Crystal record: Hg2CdZnO4 (I-42m)

This crystal was derived from Mg2CdZnO4 (I-42m) by replacing Mg by Hg.

Structure relaxed by PBEsol in our DFT code. Relaxed separately: the machine-learned potential PET-OMat-S and r2SCAN (our DFT code).

Computing times, on virtual CPUs of a shared Intel Xeon server
Method | k-points | One run
PBEsol (our DFT code) | 10×10×10 | 3.4 min on 1 CPU
r2SCAN (our DFT code) | 10×10×10 | 2.3 min on 1 CPU
TASK (VASP) | 10×10×10 | not given
PBE0 (our DFT code) | 3×3×3 | 58 s on 1 CPU
HSE06 (our DFT code) | 10×10×10 | 90 s on 16 CPUs
PET-OMat-S | n/a | under 1 s on 1 CPU
One run is the wall time to compute the 8-atom cell from scratch, at fixed geometry with those k-points, plus any analysis of its bands, orbitals and charges, which differs between methods. Semilocal runs correct the energies, forces and stresses of PBE0 (our DFT code) for a coarse k-mesh, and a single run's time leaves them out.

Property | Method and value
Formation energy (eV/atom) | PBEsol gives −0.718, r2SCAN gives −0.802
Volume per atom (Å³) | PBEsol gives 15.50, PET-OMat-S gives 16.46, r2SCAN gives 15.65
Highest TO phonon at Γ (cm⁻¹) | PBEsol gives 485, PET-OMat-S gives 465, r2SCAN gives 498

It has no band gap in PBEsol.

At 0 K, PBEsol finds no imaginary vibration at the zone centre, though PBEsol in the program Quantum ESPRESSO finds it unstable against strain.

The crystal is tetragonal (I-42m). Its primitive cell in fractional coordinates:
a, b, c = 6.172, 6.172, 6.172 Å; α, β, γ = 132.87°, 132.87°, 68.86°
O 0.1596 0.6202 0
O 0.3798 0.3798 0.5394
O 0.6202 0.1596 0
O 0.8404 0.8404 0.4606
Hg 0.25 0.75 0.5
Hg 0.75 0.25 0.5
Zn 0.5 0.5 0
Cd 0 0 0

Zn has 4 O at 1.96 Å; Cd has 4 O at 2.19 Å; Hg has 4 O at 2.26 Å.